Relaxed structures: ZrSiO4

In ZrSiO4, every Zr atom was replaced by Ti, Ge or Hf. Each began in the structure of ZrSiO4, and the atoms and the lattice relaxed within its symmetry.

GeSiO4 (F-43m), held on the lattice of ZrSiO4, relaxed in PBEsol (VASP):
{"group": "F-43m", "cell": {"a": 8.252}, "sites": [["Ge", "4d", 0.25, 0.25, 0.75], ["O", "16e", 0.1203, 0.1203, 0.6203], ["Si", "4b", 0, 0, 0.5]]}
